Relaxed structures: SbTaAs2Cl2

In SbTaAs2Cl2 at 4 GPa, every Cl atom was replaced by Br or I. Each began in the structure of SbTaAs2Cl2, and the atoms and the lattice relaxed at 4 GPa within its symmetry.

SbTaAs2Br2 (P3m1), at 4 GPa, relaxed in PBE+D3(BJ) (VASP):
{"group": "P3m1", "cell": {"a": 3.478, "c": 12.698}, "sites": [["As", "1a", 0, 0, 0.3993], ["As", "1c", "2/3", "1/3", 0.883], ["Br", "1a", 0, 0, 0.0818], ["Br", "1c", "2/3", "1/3", 0.6161], ["Sb", "1c", "2/3", "1/3", 0.259], ["Ta", "1a", 0, 0, 0.7608]]}

SbTaAs2I2 (P3m1), at 4 GPa, relaxed in PBE+D3(BJ) (VASP):
{"group": "P3m1", "cell": {"a": 3.604, "c": 13.037}, "sites": [["As", "1a", 0, 0, 0.3976], ["As", "1c", "2/3", "1/3", 0.8761], ["I", "1a", 0, 0, 0.0818], ["I", "1c", "2/3", "1/3", 0.6108], ["Sb", "1c", "2/3", "1/3", 0.2715], ["Ta", "1a", 0, 0, 0.7622]]}
